Computed properties of FePtNi2 (Pmm2)

The starting structure is that of Ni (P6_3/mmc), with 1/4 of the Ni replaced by Pt and 1/4 of the Ni replaced by Fe in one ordered arrangement.

PBEsol: plane-wave DFT (GPAW), gave the structure
SevenNet-0: machine-learned potential, relaxed for itself
r2SCAN: meta-GGA DFT (Quantum ESPRESSO), at the PBEsol geometry
PBE: plane-wave DFT (Quantum ESPRESSO), relaxed for itself

Computing times, on virtual CPUs of a shared server
Method | k-points | One run
PBEsol (GPAW) | 14×9×8 | not given
PBE (Quantum ESPRESSO) | 14×9×8 | 3.2 min on 8 CPUs
r2SCAN (Quantum ESPRESSO) | 14×9×8 | 9.3 min on 16 CPUs
SevenNet-0 | n/a | under 1 s on 1 CPU
One run is the wall time to compute the 4-atom cell from scratch, at fixed geometry with those k-points, plus any analysis of its bands, orbitals and charges, which differs between methods.

The density of states is a broadened average over interpolated bands, and can be 20% or more from the value at the Fermi level itself. The Fermi velocity is from interpolated bands, which at times puts it 10 to 20% too low. Bulk FePtNi2 was computed with parallel spins. At its relaxed geometry under PBEsol, the lower of two antiparallel starts ends about 40 meV per magnetic atom higher, and no other order was tried.

The crystal is orthorhombic (Pmm2). Its primitive cell in POSCAR format:
FePtNi2
1.0
2.6344 0 0
0 4.1495 0
0 0 4.401
Fe Ni Pt
1 2 1
Direct
0 0 0.8238
0.5 0.5 0.6664
0.5 0 0.3391
0 0.5 0.1707

Property | PBEsol | SevenNet-0 | r2SCAN | PBE
Formation energy (eV/atom) | −0.081 | −0.056 | n/a | −0.106
Spin moment per atom (μB) | 1.12 | n/a | 1.24 | 1.16
Volume per atom (Å³) | 12.03 | 12.31 | n/a | 12.51
Bulk modulus (GPa) | n/a | 149 | n/a | n/a
Density of states at E_F (states/eV per atom) | 0.96 | n/a | 0.83 | 0.98
Mean Fermi velocity (10⁵ m/s) | 2.7 | n/a | 3.1 | 2.7

It has no band gap in PBEsol, and the states at the Fermi level are mainly Ni d and Fe d. The force field EAM disagrees on the bulk modulus, giving 197 GPa.

At 0 K, SevenNet-0 finds no imaginary vibration in a supercell of 64 atoms.